Relaxed structures: Nb2CrFe3

In Nb2CrFe3, a fraction x of the Fe atoms was replaced by Ru. Every composition used one cell of 6 atoms with 3 of these sites, and the atoms and the lattice relaxed.

Nb2CrFe3 (R-3m), relaxed in PBEsol (VASP):
{"group": "R-3m", "cell": {"a": 4.817, "c": 11.235}, "sites": [["Cr", "3a", 0, 0, 0], ["Fe", "9d", 0, 0.5, 0.5], ["Nb", "6c", 0, 0, 0.3742]]}
